Relaxed structures: MgLaYO4

In MgLaYO4, every Y atom was replaced by Al, Ti, In or Lu. Each began in the structure of MgLaYO4, and the atoms and the lattice relaxed within its symmetry.

MgLaTiO4 (I4mm), spin-polarized, unstable to distortion according to a learned potential, relaxed in PBEsol (VASP):
{"group": "I4mm", "cell": {"a": 3.817, "c": 11.621}, "sites": [["La", "2a", 0, 0, 0.6406], ["Mg", "2a", 0, 0, 0.9833], ["O", "2a", 0, 0, 0.2067], ["O", "2a", 0, 0, 0.8201], ["O", "4b", 0, 0.5, 0.4906], ["Ti", "2a", 0, 0, 0.3681]]}

MgLaInO4 (I4mm), unstable to distortion according to a learned potential, relaxed in PBEsol (VASP):
{"group": "I4mm", "cell": {"a": 3.847, "c": 11.849}, "sites": [["In", "2a", 0, 0, 0.3672], ["La", "2a", 0, 0, 0.6408], ["Mg", "2a", 0, 0, 0.9876], ["O", "2a", 0, 0, 0.1907], ["O", "2a", 0, 0, 0.8228], ["O", "4b", 0, 0.5, 0.4954]]}

MgLaInO4 (I4mm), held on the lattice of MgLaYO4, relaxed in r2SCAN (VASP):
{"group": "I4mm", "cell": {"a": 3.829, "c": 12.173}, "sites": [["In", "2a", 0, 0, 0.3682], ["La", "2a", 0, 0, 0.6422], ["Mg", "2a", 0, 0, 0.9826], ["O", "2a", 0, 0, 0.1949], ["O", "2a", 0, 0, 0.8226], ["O", "4b", 0, 0.5, 0.4948]]}

MgLaInO4 (I4mm), held on the lattice of MgLaYO4, relaxed in PBEsol (VASP):
{"group": "I4mm", "cell": {"a": 3.818, "c": 12.072}, "sites": [["In", "2a", 0, 0, 0.3667], ["La", "2a", 0, 0, 0.6405], ["Mg", "2a", 0, 0, 0.9842], ["O", "2a", 0, 0, 0.1926], ["O", "2a", 0, 0, 0.8225], ["O", "4b", 0, 0.5, 0.4967]]}
